Relaxed structures: PtCu6

One point defect at a time was put into PtCu6: Cu vacancy; Pt vacancy; O interstitial. The perfect cell has 28 atoms. Its lattice was held, and the atoms relaxed.

A neutral Cu vacancy in PtCu6 (R-3), 28-atom cell, relaxed in r2SCAN:
27
Lattice="-3.4042 -5.8962 0 3.4042 -5.8962 0 -3.4042 1.9654 8.4321" pbc="T T T"
Pt -0.018 -11.776 0.044
Cu -0.5 -9.256 0.036
Cu 1.446 -7.592 0.025
Cu -0.961 -6.736 0.026
Cu -1.442 -8.149 2.083
Cu 0.517 -6.47 2.075
Cu -1.96 -5.63 2.135
Pt 0.035 -3.953 2.11
Cu -2.441 -3.111 2.076
Cu -0.49 -1.383 2.134
Cu -1.95 -9.561 4.236
Cu -2.451 -7.021 4.18
Cu -0.494 -5.32 4.237
Cu -2.919 -4.51 4.17
Cu -0.95 -2.809 4.234
Pt -3.397 -1.972 4.201
Cu -1.452 -0.248 4.167
Cu -2.915 -8.435 6.312
Cu -0.96 -6.739 6.347
Pt -3.412 -5.892 6.309
Cu -1.456 -4.191 6.307
Cu -3.903 -3.35 6.343
Cu -2.463 0.854 6.31
Cu -1.959 -1.695 6.352
Cu -2.443 -3.085 8.417
Cu -4.857 -2.235 8.416
Cu -2.908 -0.576 8.419

A neutral Cu vacancy in PtCu6 (R-3), 28-atom cell, relaxed in PBEsol:
27
Lattice="-3.3901 -5.8718 0 3.3901 -5.8718 0 -3.3901 1.9573 8.3944" pbc="T T T"
Pt -0.02 -11.726 0.046
Cu -0.501 -9.218 0.035
Cu 1.441 -7.562 0.023
Cu -0.959 -6.707 0.025
Cu -1.436 -8.117 2.076
Cu 0.518 -6.443 2.065
Cu -1.949 -5.609 2.125
Pt 0.036 -3.938 2.1
Cu -2.432 -3.103 2.068
Cu -0.488 -1.381 2.124
Cu -1.446 -0.244 4.146
Cu -1.938 -9.52 4.214
Cu -2.439 -6.993 4.164
Cu -0.492 -5.298 4.218
Cu -2.908 -4.49 4.151
Cu -0.947 -2.796 4.214
Pt -3.381 -1.961 4.183
Cu -2.903 -8.399 6.285
Cu -0.957 -6.71 6.317
Pt -3.399 -5.868 6.281
Cu -1.451 -4.174 6.28
Cu -3.887 -3.337 6.313
Cu -1.95 -1.687 6.322
Cu -2.452 0.851 6.284
Cu -2.434 -3.073 8.379
Cu -4.839 -2.226 8.38
Cu -2.897 -0.571 8.382

A neutral Pt vacancy in PtCu6 (R-3), 28-atom cell, relaxed in r2SCAN:
{"group": "R-3", "cell": {"a": 6.808, "c": 25.296}, "sites": [["Cu", "18f", 0.0442, 0.2355, 0.415], ["Cu", "18f", 0.0451, 0.2317, 0.918], ["Cu", "18f", 0.0452, 0.2347, 0.1649], ["Cu", "18f", 0.0488, 0.2432, 0.666], ["Pt", "3b", 0, 0, 0.5], ["Pt", "6c", 0, 0, 0.2503]]}

A neutral Pt vacancy in PtCu6 (R-3), 28-atom cell, relaxed in PBEsol:
{"group": "R-3", "cell": {"a": 6.78, "c": 25.183}, "sites": [["Cu", "18f", 0.0445, 0.8088, 0.4151], ["Cu", "18f", 0.0451, 0.8132, 0.918], ["Cu", "18f", 0.0451, 0.8102, 0.165], ["Cu", "18f", 0.0489, 0.8057, 0.6661], ["Pt", "3b", 0, 0, 0.5], ["Pt", "6c", 0, 0, 0.2504]]}

A neutral O interstitial in PtCu6 (R-3), 28-atom cell, relaxed in r2SCAN:
{"group": "R-3", "cell": {"a": 6.808, "c": 25.296}, "sites": [["Cu", "18f", 0.0425, 0.2341, 0.0402], ["Cu", "18f", 0.0441, 0.235, 0.2916], ["Cu", "18f", 0.0441, 0.2537, 0.5452], ["Cu", "18f", 0.0445, 0.2342, 0.7901], ["O", "3b", 0, 0, 0.5], ["Pt", "6c", 0, 0, 0.1251], ["Pt", "6c", 0, 0, 0.3741]]}

A neutral O interstitial in PtCu6 (R-3), 28-atom cell, relaxed in PBEsol:
{"group": "R-3", "cell": {"a": 6.78, "c": 25.183}, "sites": [["Cu", "18f", 0.0426, 0.8083, 0.5403], ["Cu", "18f", 0.0438, 0.8094, 0.2902], ["Cu", "18f", 0.0441, 0.8093, 0.7916], ["Cu", "18f", 0.0444, 0.7905, 0.045], ["O", "3a", 0, 0, 0], ["Pt", "6c", 0, 0, 0.1256], ["Pt", "6c", 0, 0, 0.375]]}
